Relaxed structures: RuIr7

In RuIr7, every Ir atom was replaced by Cu, Zn or Au. Each began in the structure of RuIr7, and the atoms and the lattice relaxed within its symmetry.

RuIr7 (Fm-3m), relaxed in PBEsol (VASP):
{"group": "Fm-3m", "cell": {"a": 7.649}, "sites": [["Ir", "4b", 0, 0, 0.5], ["Ir", "24d", 0, 0.25, 0.25], ["Ru", "4a", 0, 0, 0]]}

RuIr7 (Fm-3m), relaxed in vdW-DF3-opt1 (Quantum ESPRESSO):
{"group": "Fm-3m", "cell": {"a": 7.675}, "sites": [["Ir", "4b", 0, 0, 0.5], ["Ir", "24d", 0, 0.25, 0.25], ["Ru", "4a", 0, 0, 0]]}

RuZn7 (Fm-3m), relaxed in PBEsol (VASP):
{"group": "Fm-3m", "cell": {"a": 7.579}, "sites": [["Ru", "4a", 0, 0, 0], ["Zn", "4b", 0, 0, 0.5], ["Zn", "24d", 0, 0.25, 0.25]]}

RuAu7 (Fm-3m), relaxed in PBEsol (VASP):
{"group": "Fm-3m", "cell": {"a": 8.083}, "sites": [["Au", "4b", 0, 0, 0.5], ["Au", "24d", 0, 0.25, 0.25], ["Ru", "4a", 0, 0, 0]]}

RuAu7 (Fm-3m), relaxed in vdW-DF3-opt1 (Quantum ESPRESSO):
{"group": "Fm-3m", "cell": {"a": 8.132}, "sites": [["Au", "4b", 0, 0, 0.5], ["Au", "24d", 0, 0.25, 0.25], ["Ru", "4a", 0, 0, 0]]}

RuAu7 (Fm-3m), held on the lattice of RuIr7, spin-polarized, relaxed in r2SCAN (VASP):
{"group": "Fm-3m", "cell": {"a": 7.688}, "sites": [["Au", "4b", 0, 0, 0.5], ["Au", "24d", 0, 0.25, 0.25], ["Ru", "4a", 0, 0, 0]]}

RuAu7 (Fm-3m), held on the lattice of RuIr7, spin-polarized, relaxed in PBEsol (VASP):
{"group": "Fm-3m", "cell": {"a": 7.649}, "sites": [["Au", "4b", 0, 0, 0.5], ["Au", "24d", 0, 0.25, 0.25], ["Ru", "4a", 0, 0, 0]]}
